Relaxed structures: TiPtSi

In TiPtSi, every Pt atom was replaced by Ru, Rh or Ir. Each began in the structure of TiPtSi, and the atoms and the lattice relaxed within its symmetry.

TiPtSi (Pnma), relaxed in mBEEF (VASP):
{"group": "Pnma", "cell": {"a": 6.311, "b": 3.77, "c": 7.289}, "sites": [["Pt", "4c", 0.1458, 0.25, 0.4347], ["Si", "4c", 0.2412, 0.75, 0.6234], ["Ti", "4c", 0.0259, 0.25, 0.8261]]}

TiRuSi (Pnma), relaxed in LDA (GPAW):
{"group": "Pnma", "cell": {"a": 5.977, "b": 3.896, "c": 7.151}, "sites": [["Ru", "4c", 0.1648, 0.25, 0.445], ["Si", "4c", 0.2259, 0.75, 0.6249], ["Ti", "4c", 0.0197, 0.25, 0.8139]]}

TiRuSi (Pnma), relaxed in mBEEF (VASP):
{"group": "Pnma", "cell": {"a": 6.08, "b": 3.962, "c": 7.079}, "sites": [["Ru", "4c", 0.1638, 0.25, 0.4457], ["Si", "4c", 0.2216, 0.75, 0.6211], ["Ti", "4c", 0.0069, 0.25, 0.8098]]}

TiRhSi (Pnma), relaxed in LDA (GPAW):
{"group": "Pnma", "cell": {"a": 6.165, "b": 3.773, "c": 7.153}, "sites": [["Rh", "4c", 0.1522, 0.25, 0.4371], ["Si", "4c", 0.2327, 0.75, 0.6217], ["Ti", "4c", 0.0245, 0.25, 0.8168]]}

TiRhSi (Pnma), relaxed in mBEEF (VASP):
{"group": "Pnma", "cell": {"a": 6.211, "b": 3.798, "c": 7.181}, "sites": [["Rh", "4c", 0.1518, 0.25, 0.4349], ["Si", "4c", 0.231, 0.75, 0.6188], ["Ti", "4c", 0.0231, 0.25, 0.8149]]}

TiIrSi (Pnma), relaxed in LDA (GPAW):
{"group": "Pnma", "cell": {"a": 6.165, "b": 3.818, "c": 7.141}, "sites": [["Ir", "4c", 0.1558, 0.25, 0.4396], ["Si", "4c", 0.23, 0.75, 0.6246], ["Ti", "4c", 0.0236, 0.25, 0.8199]]}

TiIrSi (Pnma), relaxed in mBEEF (VASP):
{"group": "Pnma", "cell": {"a": 6.205, "b": 3.837, "c": 7.137}, "sites": [["Ir", "4c", 0.1547, 0.25, 0.4385], ["Si", "4c", 0.2281, 0.75, 0.623], ["Ti", "4c", 0.0223, 0.25, 0.8199]]}
